Relaxed structures: Cd3Zn2Te5

The amount of Cl in Cd3Zn2Te5 was varied, by putting it in place of one Te atom (next to 1 Cd and 3 Zn) in cells of 20 and 10 atoms. In each cell the atoms and the lattice relaxed.

Cd3Zn2Te5 (Imm2), relaxed in PBE (GPAW):
{"group": "Imm2", "cell": {"a": 4.532, "b": 22.783, "c": 6.411}, "sites": [["Cd", "2b", 0, 0.5, 0.0018], ["Cd", "4d", 0, 0.1061, 0.9993], ["Te", "2a", 0, 0, 0.7653], ["Te", "4d", 0, 0.2057, 0.7299], ["Te", "4d", 0, 0.3941, 0.7656], ["Zn", "4d", 0, 0.2965, 0.9967]]}

Cd3Zn2Te5 (Imm2), relaxed in optB88-vdW (SIESTA):
{"group": "Imm2", "cell": {"a": 4.502, "b": 22.731, "c": 6.389}, "sites": [["Cd", "2b", 0, 0.5, 0.9995], ["Cd", "4d", 0, 0.1062, 0.9981], ["Te", "2a", 0, 0, 0.7659], ["Te", "4d", 0, 0.2061, 0.7295], ["Te", "4d", 0, 0.3938, 0.7665], ["Zn", "4d", 0, 0.2964, 0.9982]]}

Cl substituting for Te (next to 1 Cd and 3 Zn) in Cd3Zn2Te5 (Imm2), 10% Cl, relaxed in r2SCAN (VASP):
20
Lattice="-4.5598 -0.0281 -6.3504 -4.517 -0.0147 6.3205 -2.2272 11.424 -3.1636" pbc="T T T"
Cd -4.599 2.422 -6.328
Te -4.566 -0.012 -4.879
Te -4.513 8.915 -4.927
Te -9.02 9.03 -4.841
Te -4.589 4.723 -4.628
Cd -6.815 0.05 -3.181
Zn -6.877 4.606 -3.162
Zn -2.311 4.623 -3.184
Cd -2.278 9.046 -3.201
Cd -6.729 8.929 -3.1
Te -2.268 2.41 -1.732
Te -6.812 2.453 -1.66
Te -6.744 11.392 -1.681
Cl -7.104 6.533 -1.599
Te -2.19 6.723 -1.539
Zn -9.047 6.696 -0.067
Cd -4.502 2.38 -0.004
Cd -9.035 11.373 -0.038
Zn -4.014 6.83 0.309
Te -4.543 4.696 1.683

Cl substituting for Te (next to 1 Cd and 3 Zn) in Cd3Zn2Te5 (Imm2), 10% Cl, relaxed in PBE (GPAW):
20
Lattice="-4.6208 -0.0183 -6.441 -4.5622 -0.0101 6.3998 -2.2754 11.4735 -3.2134" pbc="T T T"
Cd -4.643 2.431 -6.422
Cd -4.594 11.44 -6.439
Te -4.57 8.972 -4.974
Te -4.604 0.002 -4.929
Te -9.192 9.081 -4.93
Te -4.638 4.74 -4.709
Cd -6.882 0.062 -3.251
Cd -6.864 9.071 -3.265
Zn -6.956 4.634 -3.234
Zn -2.363 4.622 -3.204
Cd -2.328 9.088 -3.21
Te -2.29 2.404 -1.725
Te -6.892 2.467 -1.69
Cl -7.253 6.654 -1.721
Te -6.846 11.437 -1.691
Te -2.227 6.75 -1.552
Zn -9.168 6.748 -0.079
Cd -4.563 2.368 -0.026
Zn -4.025 6.828 0.361
Te -4.608 4.669 1.715

Cl substituting for Te (next to 1 Cd and 3 Zn) in Cd3Zn2Te5 (Imm2), 10% Cl, relaxed in optB88-vdW (SIESTA):
20
Lattice="-4.4488 0.0067 -6.2981 -4.5253 -0.0217 6.3535 -2.2075 11.4723 -3.1757" pbc="T T T"
Cd -4.458 2.434 -6.291
Te -4.423 9.015 -4.928
Te -4.533 0.021 -4.822
Te -8.88 9.044 -4.819
Te -4.49 4.769 -4.628
Zn -2.242 4.661 -3.169
Zn -6.716 4.676 -3.112
Cd -6.746 0.074 -3.041
Cd -6.593 8.863 -3.042
Te -2.25 2.447 -1.713
Te -6.709 11.398 -1.68
Te -6.685 2.516 -1.581
Te -2.265 6.767 -1.533
Cl -6.728 6.552 -1.342
Zn -8.985 6.779 -0.004
Zn -4.466 6.843 0.013
Cd -4.399 2.408 0.137
Te -4.517 4.795 1.722
Cd -6.702 9.065 3.148
Cd -6.767 -0.004 3.17

Cl substituting for Te (next to 1 Cd and 3 Zn) in Cd3Zn2Te5 (Imm2), 20% Cl, relaxed in r2SCAN (VASP):
10
Lattice="-4.6124 0 0 0 -0.0085 -6.2077 2.3062 -11.1738 -3.1189" pbc="T T T"
Te -2.306 -6.45 -7.6
Cd 0 -2.316 -6.265
Zn 0 -6.672 -6.232
Cd 0 -11.173 -6.08
Cl 0 -4.644 -4.685
Te 0 -8.75 -4.612
Te 0 -0.042 -4.596
Zn -2.306 -4.581 -3.496
Cd -2.306 -8.784 -2.965
Te -2.306 -2.502 -1.655

Cl substituting for Te (next to 1 Cd and 3 Zn) in Cd3Zn2Te5 (Imm2), 20% Cl, relaxed in PBE (GPAW):
10
Lattice="-4.6255 0 0 0 -0.0116 -6.3429 2.3128 -11.2671 -3.1922" pbc="T T T"
Te -2.313 -6.543 -7.783
Zn 0 -6.765 -6.384
Cd 0 -2.267 -6.419
Cd 0 -11.266 -6.221
Cl 0 -4.684 -4.833
Te 0 -8.846 -4.713
Te 0 -0.029 -4.681
Zn -2.313 -4.621 -3.501
Cd -2.313 -8.875 -3.047
Te -2.313 -2.501 -1.68

Cl substituting for Te (next to 1 Cd and 3 Zn) in Cd3Zn2Te5 (Imm2), 20% Cl, relaxed in optB88-vdW (SIESTA):
10
Lattice="-4.6866 0 0 0 -0.0012 -6.0177 2.3433 -11.2616 -3.0101" pbc="T T T"
Te -2.343 -6.435 -7.371
Zn 0 -6.708 -6.067
Cd 0 -2.307 -6.094
Cl 0 -4.657 -4.527
Te 0 -8.79 -4.415
Te 0 -0.047 -4.391
Zn -2.343 -4.652 -3.568
Cd -2.343 -8.863 -2.798
Cd -2.343 -0.007 -2.777
Te -2.343 -2.586 -1.625
